Relaxed structures: CaRhGeSi2

One point defect at a time was put into CaRhGeSi2: Ca vacancy; Ge vacancy. The perfect cell has 25 atoms. Its lattice was held, and the atoms relaxed.

CaRhGeSi2 (I4mm), relaxed in PBEsol (VASP):
{"group": "I4mm", "cell": {"a": 4.166, "c": 10.121}, "sites": [["Ca", "2a", 0, 0, 0.0026], ["Ge", "2a", 0, 0, 0.5885], ["Rh", "2a", 0, 0, 0.3489], ["Si", "4b", 0, 0.5, 0.2437]]}

A neutral Ca vacancy in CaRhGeSi2 (I4mm), 25-atom cell, relaxed in r2SCAN (VASP):
{"group": "I4", "cell": {"a": 9.35, "c": 10.194}, "sites": [["Ca", "8c", 0.0984, 0.6999, 0.4957], ["Ge", "2a", 0, 0, 0.4003], ["Ge", "8c", 0.0954, 0.7127, 0.9148], ["Rh", "2a", 0, 0, 0.6436], ["Rh", "8c", 0.1028, 0.6948, 0.1535], ["Si", "4b", 0, 0.5, 0.2627], ["Si", "8c", 0.0982, 0.1941, 0.7598], ["Si", "8c", 0.1006, 0.2022, 0.2502]]}

A neutral Ca vacancy in CaRhGeSi2 (I4mm), 25-atom cell, relaxed in PBEsol (VASP):
{"group": "I4", "cell": {"a": 9.316, "c": 10.121}, "sites": [["Ca", "8c", 0.098, 0.6997, 0.4959], ["Ge", "2a", 0, 0, 0.4007], ["Ge", "8c", 0.0963, 0.713, 0.9153], ["Rh", "2a", 0, 0, 0.6425], ["Rh", "8c", 0.1024, 0.6947, 0.1531], ["Si", "4b", 0, 0.5, 0.2634], ["Si", "8c", 0.0978, 0.1947, 0.7587], ["Si", "8c", 0.1015, 0.2035, 0.2508]]}

A neutral Ge vacancy in CaRhGeSi2 (I4mm), 25-atom cell, relaxed in r2SCAN (VASP):
{"group": "I4", "cell": {"a": 9.35, "c": 10.194}, "sites": [["Ca", "2a", 0, 0, 0.6036], ["Ca", "8c", 0.0971, 0.7051, 0.095], ["Ge", "8c", 0.0955, 0.7009, 0.512], ["Rh", "2a", 0, 0, 0.2571], ["Rh", "8c", 0.0982, 0.7037, 0.7524], ["Si", "4b", 0, 0.5, 0.3543], ["Si", "8c", 0.107, 0.1976, 0.3537], ["Si", "8c", 0.1088, 0.2176, 0.8575]]}

A neutral Ge vacancy in CaRhGeSi2 (I4mm), 25-atom cell, relaxed in PBEsol (VASP):
{"group": "I4", "cell": {"a": 9.316, "c": 10.121}, "sites": [["Ca", "2a", 0, 0, 0.5989], ["Ca", "8c", 0.0983, 0.7017, 0.0966], ["Ge", "8c", 0.0992, 0.7009, 0.5106], ["Rh", "2a", 0, 0, 0.2522], ["Rh", "8c", 0.0982, 0.7037, 0.7512], ["Si", "4b", 0, 0.5, 0.3544], ["Si", "8c", 0.1016, 0.2028, 0.8615], ["Si", "8c", 0.1028, 0.1992, 0.3531]]}
